Relaxed structures: InGaAl3N5

Biaxial strain was applied to InGaAl3N5 in the (0001) plane. Positive strain is tensile. Indices refer to the conventional cell of the ordered crystal (R3m). The atoms and the rest of the lattice relaxed, so that the only stress is the imposed one.

InGaAl3N5 (R3m), -2% biaxial strain in the (0001) plane, relaxed in PBE (VASP):
{"group": "R3m", "cell": {"a": 3.152, "c": 40.11}, "sites": [["Al", "3a", 0, 0, 0.1991], ["Al", "3a", 0, 0, 0.4033], ["Al", "3a", 0, 0, 0.5955], ["Ga", "3a", 0, 0, 0.801], ["In", "3a", 0, 0, 0.9985], ["N", "3a", 0, 0, 0.152], ["N", "3a", 0, 0, 0.3568], ["N", "3a", 0, 0, 0.5481], ["N", "3a", 0, 0, 0.7519], ["N", "3a", 0, 0, 0.9439]]}

InGaAl3N5 (R3m), -1% biaxial strain in the (0001) plane, relaxed in PBE (VASP):
{"group": "R3m", "cell": {"a": 3.184, "c": 39.944}, "sites": [["Al", "3a", 0, 0, 0.1992], ["Al", "3a", 0, 0, 0.4034], ["Al", "3a", 0, 0, 0.5956], ["Ga", "3a", 0, 0, 0.8011], ["In", "3a", 0, 0, 0.9988], ["N", "3a", 0, 0, 0.1519], ["N", "3a", 0, 0, 0.3566], ["N", "3a", 0, 0, 0.548], ["N", "3a", 0, 0, 0.7518], ["N", "3a", 0, 0, 0.9438]]}

InGaAl3N5 (R3m), +1% biaxial strain in the (0001) plane, relaxed in PBE (VASP):
{"group": "R3m", "cell": {"a": 3.249, "c": 39.62}, "sites": [["Al", "3a", 0, 0, 0.1994], ["Al", "3a", 0, 0, 0.4035], ["Al", "3a", 0, 0, 0.5959], ["Ga", "3a", 0, 0, 0.8013], ["In", "3a", 0, 0, 0.9993], ["N", "3a", 0, 0, 0.1516], ["N", "3a", 0, 0, 0.3562], ["N", "3a", 0, 0, 0.5478], ["N", "3a", 0, 0, 0.7514], ["N", "3a", 0, 0, 0.9437]]}

InGaAl3N5 (R3m), +2% biaxial strain in the (0001) plane, relaxed in PBE (VASP):
{"group": "R3m", "cell": {"a": 3.281, "c": 39.462}, "sites": [["Al", "3a", 0, 0, 0.1994], ["Al", "3a", 0, 0, 0.4035], ["Al", "3a", 0, 0, 0.596], ["Ga", "3a", 0, 0, 0.8014], ["In", "3a", 0, 0, 0.9996], ["N", "3a", 0, 0, 0.1514], ["N", "3a", 0, 0, 0.356], ["N", "3a", 0, 0, 0.5477], ["N", "3a", 0, 0, 0.7513], ["N", "3a", 0, 0, 0.9436]]}

InGaAl3N5 (R3m), +2% biaxial strain in the (0001) plane, other dimensions held, relaxed in PBE (VASP):
{"group": "R3m", "cell": {"a": 3.281, "c": 39.782}, "sites": [["Al", "3a", 0, 0, 0.1994], ["Al", "3a", 0, 0, 0.4034], ["Al", "3a", 0, 0, 0.5959], ["Ga", "3a", 0, 0, 0.8013], ["In", "3a", 0, 0, 0.9995], ["N", "3a", 0, 0, 0.1515], ["N", "3a", 0, 0, 0.3561], ["N", "3a", 0, 0, 0.5478], ["N", "3a", 0, 0, 0.7514], ["N", "3a", 0, 0, 0.9437]]}
